Relaxed structures: Fe3Ni

Hydrostatic pressure was applied to Fe3Ni. The atoms and the lattice relaxed at each pressure.

Fe3Ni (Immm), spin-polarized, relaxed in SOGGA (VASP):
{"group": "Immm", "cell": {"a": 2.875, "b": 3.912, "c": 7.808}, "sites": [["Fe", "2a", 0, 0, 0], ["Fe", "4j", 0, 0.5, 0.2533], ["Ni", "2c", 0, 0, 0.5]]}

Fe3Ni (Immm), at 2 GPa, spin-polarized, relaxed in PBEsol (VASP):
{"group": "Immm", "cell": {"a": 2.876, "b": 3.906, "c": 7.797}, "sites": [["Fe", "2a", 0, 0, 0], ["Fe", "4j", 0, 0.5, 0.2536], ["Ni", "2c", 0, 0, 0.5]]}

Fe3Ni (Immm), at 2 GPa, spin-polarized, relaxed in SOGGA (VASP):
{"group": "Immm", "cell": {"a": 2.867, "b": 3.898, "c": 7.781}, "sites": [["Fe", "2a", 0, 0, 0], ["Fe", "4j", 0, 0.5, 0.2534], ["Ni", "2c", 0, 0, 0.5]]}

Fe3Ni (Immm), at 4 GPa, spin-polarized, relaxed in PBEsol (VASP):
{"group": "Immm", "cell": {"a": 2.868, "b": 3.893, "c": 7.77}, "sites": [["Fe", "2a", 0, 0, 0], ["Fe", "4j", 0, 0.5, 0.2537], ["Ni", "2c", 0, 0, 0.5]]}

Fe3Ni (Immm), at 4 GPa, spin-polarized, relaxed in SOGGA (VASP):
{"group": "Immm", "cell": {"a": 2.86, "b": 3.885, "c": 7.755}, "sites": [["Fe", "2a", 0, 0, 0], ["Fe", "4j", 0, 0.5, 0.2535], ["Ni", "2c", 0, 0, 0.5]]}

Fe3Ni (Immm), at 8 GPa, spin-polarized, relaxed in PBEsol (VASP):
{"group": "Immm", "cell": {"a": 2.856, "b": 3.865, "c": 7.711}, "sites": [["Fe", "2a", 0, 0, 0], ["Fe", "4j", 0, 0.5, 0.2541], ["Ni", "2c", 0, 0, 0.5]]}

Fe3Ni (Immm), at 8 GPa, spin-polarized, relaxed in SOGGA (VASP):
{"group": "Immm", "cell": {"a": 2.848, "b": 3.858, "c": 7.697}, "sites": [["Fe", "2a", 0, 0, 0], ["Fe", "4j", 0, 0.5, 0.2539], ["Ni", "2c", 0, 0, 0.5]]}
